Computed properties of TlNbSe2Te2 (P-6m2)

This crystal was modelled from InNbSe2Te2 (P-6m2; itself made from WSe2 by substitution) by replacing In by Y, then replacing Y by Tl.

VASP relaxed the cell in r2SCAN+D3(BJ), with PBE PAW potentials (Se, Nb_sv, Te, Tl_d), a 450 eV cutoff, Gaussian smearing of 0.1 eV. A copy was also relaxed with rev-vdW-DF2 (VASP).

Computing times, on virtual CPUs of a shared Intel Xeon server
Method | k-points | One run
r2SCAN+D3(BJ) (VASP) | 11×11×3 | not given
r2SCAN+D3(BJ) (GPAW) | 11×11×3 | 1.8 min on 4 CPUs
rev-vdW-DF2 (VASP) | 11×11×3 | not given
r2SCAN (GPAW) | 11×11×3 | 4 min on 2 CPUs
One run is the wall time to compute the 6-atom cell from scratch, at fixed geometry with those k-points, plus any analysis of its bands, orbitals and charges, which differs between methods.

A machine-learned potential finds that this structure, once disturbed, distorts and gains at least 135 meV per atom. The density of states is a broadened average over interpolated bands, and can be 20% or more from the value at the Fermi level itself.

The crystal is hexagonal, P-6m2 (No. 187), with a = 3.796 Å, c = 12.368 Å. Its sites are Se 2i (2/3, 1/3, 0.1441); Nb 1f (2/3, 1/3, 1/2); Tl 1c (1/3, 2/3, 0); Te 2h (1/3, 2/3, 0.3581).

Property | r2SCAN+D3(BJ) | rev-vdW-DF2
Formation energy (eV/atom) | −0.151 | −0.096
Volume per atom (Å³) | 25.73 | 25.73
Density of states at E_F (states/eV per atom) | 1.09 | 1.10

It has no band gap in r2SCAN+D3(BJ), and the states at the Fermi level are mainly Se p and Nb d.